Relaxed structures: MgTi5N6

Films of MgTi5N6 with (010) faces were cut to different thicknesses. Each has the bulk's composition, and bare surfaces. Indices refer to the conventional cell of the ordered crystal (C2/m). On the cubic axes of the simpler crystal in which Mg and Ti aren't told apart, (010) is of the type {110}. The in-plane lattice was held at the bulk's, and all atoms relaxed.

MgTi5N6 (C2/m), relaxed in PBEsol:
{"group": "C2/m", "cell": {"a": 5.157, "b": 8.924, "c": 5.162, "beta": 109.52}, "sites": [["Mg", "2a", 0, 0, 0], ["N", "4i", 0.2484, 0.5, 0.2487], ["N", "8j", 0.2477, 0.3323, 0.7458], ["Ti", "2d", 0, 0.5, 0.5], ["Ti", "4g", 0, 0.3343, 0], ["Ti", "4h", 0, 0.1633, 0.5]]}

The (010) surface of MgTi5N6 (C2/m), 4.5 Å film, relaxed in r2SCAN:
12
Lattice="5.1922 -0.0013 0 -1.7343 4.8898 0 0 0 15.9937" pbc="T T F"
N 3.434 1.184 6.498
N 0.024 3.704 6.498
Ti 0 0 6.645
Ti 1.729 2.444 6.645
Ti 2.596 -0.001 7.997
N 0.891 1.204 7.997
Mg -0.867 2.445 7.997
N 2.567 3.685 7.997
Ti 0 0 9.349
Ti 1.729 2.444 9.349
N 3.434 1.184 9.496
N 0.024 3.704 9.496

The (010) surface of MgTi5N6 (C2/m), 4.5 Å film, relaxed in PBEsol:
12
Lattice="5.1619 0 0 -1.723 4.861 0 0 0 15.9937" pbc="T T F"
N 3.413 1.176 6.492
N 0.026 3.685 6.492
Ti 0 0 6.649
Ti 1.719 2.431 6.648
Ti 2.581 0 7.997
N 0.886 1.197 7.997
Mg -0.861 2.43 7.997
N 2.553 3.664 7.997
Ti 0 0 9.345
Ti 1.719 2.431 9.345
N 3.413 1.176 9.502
N 0.026 3.685 9.502

The (010) surface of MgTi5N6 (C2/m), 8.9 Å film, relaxed in r2SCAN:
24
Lattice="5.1922 -0.0013 0 -1.7343 4.8898 0 0 0 20.4556" pbc="T T F"
N 3.433 1.181 6.492
N 0.025 3.707 6.492
Ti 0 0 6.631
Ti 1.729 2.444 6.629
Ti 2.596 -0.001 7.834
Mg -0.867 2.445 7.907
N 0.883 1.206 7.957
N 2.575 3.682 7.957
Ti 0 0 9.469
N 3.45 1.211 9.499
Ti 1.729 2.444 9.463
N 0.008 3.678 9.499
Ti 2.596 -0.001 10.993
N 0.875 1.233 10.956
Ti -0.867 2.445 10.987
N 2.583 3.656 10.956
Mg 0 0 12.549
N 3.442 1.238 12.498
N 0.016 3.651 12.498
Ti 1.729 2.444 12.622
Ti 2.596 -0.001 13.827
Ti -0.867 2.445 13.825
N 0.892 1.262 13.963
N 2.565 3.626 13.963

The (010) surface of MgTi5N6 (C2/m), 8.9 Å film, relaxed in PBEsol:
24
Lattice="5.1619 0 0 -1.723 4.861 0 0 0 20.4556" pbc="T T F"
N 3.411 1.173 6.499
N 0.028 3.688 6.499
Ti 0 0 6.65
Ti 1.719 2.431 6.648
Ti 2.581 0 7.867
Mg -0.861 2.43 7.919
N 0.878 1.2 7.973
N 2.561 3.661 7.973
Ti 0 0 9.475
N 3.429 1.203 9.5
Ti 1.719 2.431 9.466
N 0.01 3.658 9.5
Ti 2.581 0 10.99
N 0.872 1.227 10.955
Ti -0.861 2.43 10.98
N 2.567 3.634 10.955
Mg 0 0 12.537
N 3.423 1.231 12.482
N 0.016 3.63 12.482
Ti 1.719 2.431 12.588
Ti 2.581 0 13.808
Ti -0.861 2.43 13.806
N 0.889 1.258 13.956
N 2.55 3.603 13.956

The (010) surface of MgTi5N6 (C2/m), 13.4 Å film, relaxed in r2SCAN:
36
Lattice="5.1922 -0.0013 0 -1.7343 4.8898 0 0 0 24.9175" pbc="T T F"
N 3.434 1.181 6.485
N 0.023 3.707 6.485
Ti 0 0 6.633
Ti 1.729 2.444 6.629
Ti 2.596 -0.001 7.824
N 0.881 1.209 7.94
Mg -0.867 2.445 7.894
N 2.577 3.679 7.94
Ti 1.729 2.444 9.448
Ti 0 0 9.466
N 3.447 1.215 9.494
N 0.011 3.674 9.494
Ti 2.596 -0.001 10.967
N 0.879 1.236 10.956
Ti -0.867 2.445 10.962
N 2.579 3.652 10.956
Mg 0 0 12.459
N 3.459 1.229 12.459
Ti 1.729 2.444 12.459
N -0.002 3.66 12.459
Ti 2.596 -0.001 13.95
N 0.879 1.236 13.961
Ti -0.867 2.445 13.956
N 2.579 3.652 13.961
N 3.447 1.215 15.424
N 0.011 3.674 15.424
Ti 0 0 15.452
Ti 1.729 2.444 15.47
N 0.881 1.209 16.978
Mg -0.867 2.445 17.024
N 2.577 3.679 16.978
Ti 2.596 -0.001 17.093
Ti 0 0 18.284
Ti 1.729 2.444 18.289
N 3.434 1.181 18.432
N 0.023 3.707 18.432

The (010) surface of MgTi5N6 (C2/m), 13.4 Å film, relaxed in PBEsol:
36
Lattice="5.1619 0 0 -1.723 4.861 0 0 0 24.9175" pbc="T T F"
N 3.413 1.173 6.508
N 0.026 3.688 6.508
Ti 0 0 6.666
Ti 1.719 2.431 6.662
Ti 2.581 0 7.872
Mg -0.861 2.43 7.921
N 0.876 1.203 7.97
N 2.563 3.658 7.97
Ti 0 0 9.486
N 3.427 1.207 9.508
Ti 1.719 2.431 9.468
N 0.012 3.654 9.508
Ti 2.581 0 10.976
N 0.874 1.229 10.965
Ti -0.861 2.43 10.968
N 2.565 3.632 10.965
Mg 0 0 12.459
N 3.438 1.224 12.459
Ti 1.719 2.431 12.459
N 0.001 3.637 12.459
Ti 2.581 0 13.941
Ti -0.861 2.43 13.95
N 0.874 1.229 13.953
N 2.565 3.632 13.953
Ti 0 0 15.431
N 3.427 1.207 15.409
Ti 1.719 2.431 15.449
N 0.012 3.654 15.409
N 0.876 1.203 16.947
N 2.563 3.658 16.947
Ti 2.581 0 17.045
Mg -0.861 2.43 16.997
Ti 0 0 18.251
Ti 1.719 2.431 18.256
N 3.413 1.173 18.41
N 0.026 3.688 18.41
